Eu2Hg6Al (C2/m)

The starting structure is that of Sm2AlGe6 (C2/m), with Sm replaced by Eu, and Ge replaced by Hg.

VASP relaxed the atoms and the lattice in PBE+U, with PBE PAW potentials (Al, Eu, Hg), a 520 eV cutoff, Gaussian smearing of 0.1 eV, U = 6 eV on Eu f and 4×4×3 k-points along the computed cell's own vectors. The spins are collinear and spin–orbit coupling is left out, so no moment has an orbital part. An atom's moment is the part within a sphere round it, so the atoms' moments needn't add up to the cell's. In a test, a search of spin orders like the one below ended with antiparallel spins for three in four known antiferromagnets, and with parallel ones for seven in eight ferromagnets.

Computing times, on virtual CPUs of a shared server
Method | k-points | Work | Runs | Total CPU time
PBE+U (VASP) | 4×4×3 | 1 cell of 18 atoms, relaxed | 6 | 25 h
A total includes any relaxation, mostly from another method's geometry, and further runs for band edges, spin states, other properties or references, whose cells and meshes can differ.

The atoms moved far, or the cell changed much in shape, as it relaxed. So its bonds may not be those of the starting structure. The PBE+U formation energy is against the pure elements, each relaxed by the same method, and has no fitted corrections. In a test on known compounds, such values lay typically 0.05 eV per atom from measured enthalpies, and over 0.18 in one case of ten. It doesn't show whether the crystal is stable against other compounds.

The crystal is monoclinic, C2/m (No. 12), with a = 10.450 Å, b = 8.287 Å, c = 11.380 Å, β = 93.1°. These and the sites are of the conventional cell, and the computed one has 18 atoms.

Element | Site | Position | Spin moment in PBE+U (μB)
Al | 4i | 0.1128, 0, 0.1988 | −0.01
Eu | 8j | 0.3685, 0.2505, 0.3301 | 6.76
Hg | 8j | 0.1096, 0.3182, 0.1415 | 0.00
Hg | 4i | 0.3788, 0, 0.5773 | 0.01
Hg | 4i | 0.1228, 0, 0.4353 | 0.00
Hg | 4i | 0.3475, 0, 0.0963 | 0.00
Hg | 4i | 0.8765, 0, 0.0861 | 0.00

Net spin moment of the 18-atom cell: PBE+U gives 28.76 μB
Formation energy: PBE+U gives −0.293 eV/atom
Volume: PBE+U gives 27.33 Å³ per atom

In PBE+U the state given has parallel spins, and no gap or one of under 0.1 eV. Its spins started with sizes of 7 μB on Eu. The crystal was first relaxed from a start with parallel spins, and two other patterns of signs were then tried at that geometry. The first state is the one given. The nearest other had antiparallel spins that cancel, and lay within 1 meV per atom of Eu of it, above or below. So small a difference leaves the true order open. The relaxation kept the symmetry of the atoms and their starting spins. Any distortions of under 0.02 Å were then averaged out.